LiGdSiO4 (Pnma)

The starting structure is that of LiScSiO4 (Pnma), with Sc replaced by Gd.

VASP relaxed the atoms and the lattice in PBE+U, with PBE PAW potentials (Li_sv, O, Si, Gd), a 520 eV cutoff, Gaussian smearing of 0.05 eV, U = 6 eV on Gd f and 2×4×5 k-points along the computed cell's own vectors. The spins are collinear and spin–orbit coupling is left out, so no moment has an orbital part. An atom's moment is the part within a sphere round it, so the atoms' moments needn't add up to the cell's. In a test, a search of spin orders like the one below ended with antiparallel spins for three in four known antiferromagnets, and with parallel ones for seven in eight ferromagnets.

Computing times, on virtual CPUs of a shared server
Method | k-points | Work | Runs | Total CPU time
PBE+U (VASP) | 2×4×5 | 1 cell of 28 atoms, relaxed | 4 | 6.9 h
A total includes any relaxation, mostly from another method's geometry, and further runs for band edges, spin states, other properties or references, whose cells and meshes can differ.

The PBE+U formation energy is against the pure elements, each relaxed by the same method. It includes the fitted corrections of Wang et al. (2021) that the Materials Project uses: −0.687 eV for each O. In a test on known compounds, such values lay typically 0.05 eV per atom from measured enthalpies, and over 0.18 in one case of ten. It doesn't show whether the crystal is stable against other compounds.

Net spin moment of the 28-atom cell: PBE+U gives 28.00 μB
Formation energy: PBE+U gives −3.367 eV/atom
Volume: PBE+U gives 12.65 Å³ per atom

In PBE+U the state given has parallel spins, and a gap at the computed k-points. Its spins started with sizes of 7 μB on Gd. The crystal was first relaxed from a start with parallel spins, and two other patterns of signs were then tried at that geometry. The first state is the one given. The nearest other had antiparallel spins that cancel, and lay within 1 meV per atom of Gd of it, above or below. So small a difference leaves the true order open. The relaxation kept the symmetry of the atoms and their starting spins. Any distortions of under 0.02 Å were then averaged out.

The crystal is orthorhombic (Pnma). Its 28-atom cell in fractional coordinates:
a, b, c = 10.964, 6.489, 4.98 Å; α, β, γ = 90°, 90°, 90°
Li 0 0 0
Li 0.5 0 0.5
Li 0 0.5 0
Li 0.5 0.5 0.5
O 0.342 0.5507 0.7593
O 0.658 0.4493 0.2407
O 0.842 0.5507 0.7407
O 0.342 0.9493 0.7593
O 0.158 0.0507 0.2593
O 0.0931 0.25 0.7248
O 0.158 0.4493 0.2593
O 0.658 0.0507 0.2407
O 0.9069 0.75 0.2752
O 0.5931 0.25 0.7752
O 0.5527 0.75 0.7699
O 0.4069 0.75 0.2248
O 0.0527 0.75 0.7301
O 0.9473 0.25 0.2699
O 0.4473 0.25 0.2301
O 0.842 0.9493 0.7407
Si 0.9153 0.75 0.6006
Si 0.0847 0.25 0.3994
Si 0.4153 0.75 0.8994
Si 0.5847 0.25 0.1006
Gd 0.7798 0.25 0.5415
Gd 0.2798 0.25 0.9585
Gd 0.2202 0.75 0.4585
Gd 0.7202 0.75 0.0415

Spin moments in μB, in the same order of atoms:
PBE+U: 0.00 0.00 0.00 0.00 −0.01 −0.01 −0.01 −0.01 −0.01 −0.01 −0.01 −0.01 −0.01 −0.01 −0.01 −0.01 −0.01 −0.01 −0.01 −0.01 0.00 0.00 0.00 0.00 6.84 6.84 6.84 6.84